Relaxed structures: PdPtGe

Biaxial strain was applied to PdPtGe in the (0001) plane. Positive strain is tensile. Indices refer to the conventional cell of the ordered crystal (P63mc). The atoms and the rest of the lattice relaxed, so that the only stress is the imposed one.

PdPtGe (P63mc), relaxed in PBEsol (GPAW):
{"group": "P6_3mc", "cell": {"a": 4.095, "c": 6.472}, "sites": [["Ge", "2b", "1/3", "2/3", 0.8497], ["Pd", "2a", 0, 0, 0.0007], ["Pt", "2b", "1/3", "2/3", 0.2395]]}

PdPtGe (P63mc), relaxed in AM05 (VASP):
{"group": "P6_3mc", "cell": {"a": 4.1, "c": 6.415}, "sites": [["Ge", "2b", "1/3", "2/3", 0.848], ["Pd", "2a", 0, 0, 0.0013], ["Pt", "2b", "1/3", "2/3", 0.2406]]}

PdPtGe (P63mc), relaxed in LDA (SIESTA):
{"group": "P6_3mc", "cell": {"a": 4.106, "c": 6.311}, "sites": [["Ge", "2b", "1/3", "2/3", 0.8438], ["Pd", "2a", 0, 0, 0.0041], ["Pt", "2b", "1/3", "2/3", 0.242]]}

PdPtGe (P63mc), -2.4% biaxial strain in the (0001) plane, relaxed in r2SCAN (VASP):
{"group": "P6_3mc", "cell": {"a": 3.993, "c": 6.904}, "sites": [["Ge", "2b", "1/3", "2/3", 0.8579], ["Pd", "2a", 0, 0, 0.4999], ["Pt", "2b", "1/3", "2/3", 0.2321]]}

PdPtGe (P63mc), -2.4% biaxial strain in the (0001) plane, relaxed in PBEsol (GPAW):
{"group": "P6_3mc", "cell": {"a": 3.996, "c": 6.759}, "sites": [["Ge", "2b", "1/3", "2/3", 0.8553], ["Pd", "2a", 0, 0, 0.0009], ["Pt", "2b", "1/3", "2/3", 0.2338]]}

PdPtGe (P63mc), -1.2% biaxial strain in the (0001) plane, relaxed in r2SCAN (VASP):
{"group": "P6_3mc", "cell": {"a": 4.042, "c": 6.766}, "sites": [["Ge", "2b", "1/3", "2/3", 0.8561], ["Pd", "2a", 0, 0, 0.4993], ["Pt", "2b", "1/3", "2/3", 0.2344]]}

PdPtGe (P63mc), -1.2% biaxial strain in the (0001) plane, relaxed in PBEsol (GPAW):
{"group": "P6_3mc", "cell": {"a": 4.045, "c": 6.608}, "sites": [["Ge", "2b", "1/3", "2/3", 0.8526], ["Pd", "2a", 0, 0, 0.0006], ["Pt", "2b", "1/3", "2/3", 0.2366]]}

PdPtGe (P63mc), +1.2% biaxial strain in the (0001) plane, relaxed in r2SCAN (VASP):
{"group": "P6_3mc", "cell": {"a": 4.141, "c": 6.508}, "sites": [["Ge", "2b", "1/3", "2/3", 0.8521], ["Pd", "2a", 0, 0, 0.4984], ["Pt", "2b", "1/3", "2/3", 0.2394]]}

PdPtGe (P63mc), +1.2% biaxial strain in the (0001) plane, relaxed in PBEsol (GPAW):
{"group": "P6_3mc", "cell": {"a": 4.144, "c": 6.338}, "sites": [["Ge", "2b", "1/3", "2/3", 0.8463], ["Pd", "2a", 0, 0, 0.0011], ["Pt", "2b", "1/3", "2/3", 0.2425]]}

PdPtGe (P63mc), +2.4% biaxial strain in the (0001) plane, relaxed in r2SCAN (VASP):
{"group": "P6_3mc", "cell": {"a": 4.19, "c": 6.389}, "sites": [["Ge", "2b", "1/3", "2/3", 0.8498], ["Pd", "2a", 0, 0, 0.4982], ["Pt", "2b", "1/3", "2/3", 0.242]]}

PdPtGe (P63mc), +2.4% biaxial strain in the (0001) plane, relaxed in PBEsol (GPAW):
{"group": "P6_3mc", "cell": {"a": 4.193, "c": 6.193}, "sites": [["Ge", "2b", "1/3", "2/3", 0.8419], ["Pd", "2a", 0, 0, 0.0019], ["Pt", "2b", "1/3", "2/3", 0.2461]]}

PdPtGe (P63mc), +2.4% biaxial strain in the (0001) plane, relaxed in AM05 (VASP):
{"group": "P6_3mc", "cell": {"a": 4.199, "c": 6.113}, "sites": [["Ge", "2b", "1/3", "2/3", 0.8385], ["Pd", "2a", 0, 0, 0.0034], ["Pt", "2b", "1/3", "2/3", 0.2481]]}

PdPtGe (P63mc), +2.4% biaxial strain in the (0001) plane, relaxed in LDA (SIESTA):
{"group": "P6_3mc", "cell": {"a": 4.204, "c": 5.996}, "sites": [["Ge", "2b", "1/3", "2/3", 0.8328], ["Pd", "2a", 0, 0, 0.0066], ["Pt", "2b", "1/3", "2/3", 0.2505]]}

PdPtGe (P63mc), +2.4% biaxial strain in the (0001) plane, other dimensions held, relaxed in r2SCAN (VASP):
{"group": "P6_3mc", "cell": {"a": 4.19, "c": 6.63}, "sites": [["Ge", "2b", "1/3", "2/3", 0.8563], ["Pd", "2a", 0, 0, 0.4949], ["Pt", "2b", "1/3", "2/3", 0.2387]]}

PdPtGe (P63mc), +2.4% biaxial strain in the (0001) plane, other dimensions held, relaxed in PBEsol (GPAW):
{"group": "P6_3mc", "cell": {"a": 4.193, "c": 6.472}, "sites": [["Ge", "2b", "1/3", "2/3", 0.8512], ["Pd", "2a", 0, 0, 0.4974], ["Pt", "2b", "1/3", "2/3", 0.2413]]}
